Relaxed structures: Ge5Si3

The amount of Sb in Ge5Si3 was varied, by putting it in place of one Ge atom (site 4 of 10) in cells of 48 and 16 atoms. In each cell the atoms and the lattice relaxed.

Sb substituting for Ge (site 4 of 10) in Ge5Si3 (P3m1), 3.33% Sb, relaxed in PBEsol (GPAW):
{"group": "P31m", "cell": {"a": 6.855, "c": 25.963}, "sites": [["Ge", "1a", 0, 0, 0.1711], ["Ge", "2b", "1/3", "2/3", 0.1711], ["Ge", "2b", "1/3", "2/3", 0.6688], ["Ge", "3c", 0, 0.3328, 0.422], ["Ge", "3c", 0, 0.3331, 0.829], ["Ge", "3c", 0, 0.3332, 0.3265], ["Ge", "3c", 0, 0.6447, 0.7069], ["Ge", "3c", 0, 0.6659, 0.4546], ["Ge", "3c", 0, 0.6664, 0.9527], ["Ge", "3c", 0, 0.6665, 0.0475], ["Ge", "3c", 0, 0.6666, 0.204], ["Sb", "1a", 0, 0, 0.6706], ["Si", "1a", 0, 0, 0.0777], ["Si", "1a", 0, 0, 0.5705], ["Si", "2b", "1/3", "2/3", 0.0778], ["Si", "2b", "1/3", "2/3", 0.5754], ["Si", "3c", 0, 0.3329, 0.9226], ["Si", "3c", 0, 0.6636, 0.5472], ["Si", "3c", 0, 0.6659, 0.799], ["Si", "3c", 0, 0.6666, 0.2963]]}

Sb substituting for Ge (site 4 of 10) in Ge5Si3 (P3m1), 10% Sb, relaxed in PBEsol (GPAW):
16
Lattice="3.9852 0 0 -1.9926 -3.4512 0 0 0 -26.1835" pbc="T T T"
Ge 0 0 -25.007
Si 1.993 -1.15 -24.256
Ge 1.993 -1.15 -21.825
Si 0 0 -21.082
Ge 0 0 -18.665
Sb 0 -2.301 -17.437
Si 0 -2.301 -14.811
Si 0 0 -14.216
Ge 0 0 -11.807
Ge 1.993 -1.15 -10.981
Ge 1.993 -1.15 -8.497
Si 0 0 -7.724
Ge 0 0 -5.326
Ge 0 -2.301 -4.484
Si 0 -2.301 -2.06
Ge 0 0 -1.29
